Relaxed structures: Cu2HgSiTe4

In Cu2HgSiTe4, one Si atom in 4 was replaced by Mn or Zn. All runs used one cell of 32 atoms, in which the atoms and the lattice relaxed.

Mn substituting for Si in Cu2HgSiTe4 (I-42m), 1 in 4, spin-polarized, relaxed in r2SCAN:
{"group": "I-4m2", "cell": {"a": 8.698, "c": 23.813}, "sites": [["Cu", "16j", 0.2454, 0.2485, 0.8745], ["Hg", "4e", 0, 0, 0.2546], ["Hg", "4f", 0, 0.5, 0.5063], ["Mn", "2b", 0, 0, 0.5], ["Si", "2a", 0, 0, 0], ["Si", "2c", 0, 0.5, 0.25], ["Si", "2d", 0, 0.5, 0.75], ["Te", "8i", 0, 0.232, 0.0663], ["Te", "8i", 0, 0.2331, 0.5711], ["Te", "8i", 0, 0.2651, 0.815], ["Te", "8i", 0, 0.2739, 0.3191]]}

Mn substituting for Si in Cu2HgSiTe4 (I-42m), 1 in 4, spin-polarized, relaxed in PBEsol:
{"group": "I-4m2", "cell": {"a": 8.609, "c": 23.549}, "sites": [["Cu", "16j", 0.2466, 0.2495, 0.8749], ["Hg", "4e", 0, 0, 0.2532], ["Hg", "4f", 0, 0.5, 0.5053], ["Mn", "2b", 0, 0, 0.5], ["Si", "2a", 0, 0, 0], ["Si", "2c", 0, 0.5, 0.25], ["Si", "2d", 0, 0.5, 0.75], ["Te", "8i", 0, 0.2296, 0.5695], ["Te", "8i", 0, 0.2337, 0.067], ["Te", "8i", 0, 0.2651, 0.8165], ["Te", "8i", 0, 0.2712, 0.3195]]}

Zn substituting for Si in Cu2HgSiTe4 (I-42m), 1 in 4, relaxed in r2SCAN:
{"group": "I-4m2", "cell": {"a": 8.652, "c": 23.974}, "sites": [["Cu", "16j", 0.2459, 0.2503, 0.8749], ["Hg", "4e", 0, 0, 0.2545], ["Hg", "4f", 0, 0.5, 0.5068], ["Si", "2a", 0, 0, 0], ["Si", "2c", 0, 0.5, 0.25], ["Si", "2d", 0, 0.5, 0.75], ["Te", "8i", 0, 0.231, 0.57], ["Te", "8i", 0, 0.2326, 0.0662], ["Te", "8i", 0, 0.2647, 0.8151], ["Te", "8i", 0, 0.2738, 0.3193], ["Zn", "2b", 0, 0, 0.5]]}

Zn substituting for Si in Cu2HgSiTe4 (I-42m), 1 in 4, relaxed in PBEsol:
{"group": "I-4m2", "cell": {"a": 8.568, "c": 23.799}, "sites": [["Cu", "16j", 0.2457, 0.2502, 0.8749], ["Hg", "4e", 0, 0, 0.2546], ["Hg", "4f", 0, 0.5, 0.5057], ["Si", "2a", 0, 0, 0], ["Si", "2c", 0, 0.5, 0.25], ["Si", "2d", 0, 0.5, 0.75], ["Te", "8i", 0, 0.2316, 0.5701], ["Te", "8i", 0, 0.2343, 0.0669], ["Te", "8i", 0, 0.2628, 0.8157], ["Te", "8i", 0, 0.2723, 0.3201], ["Zn", "2b", 0, 0, 0.5]]}
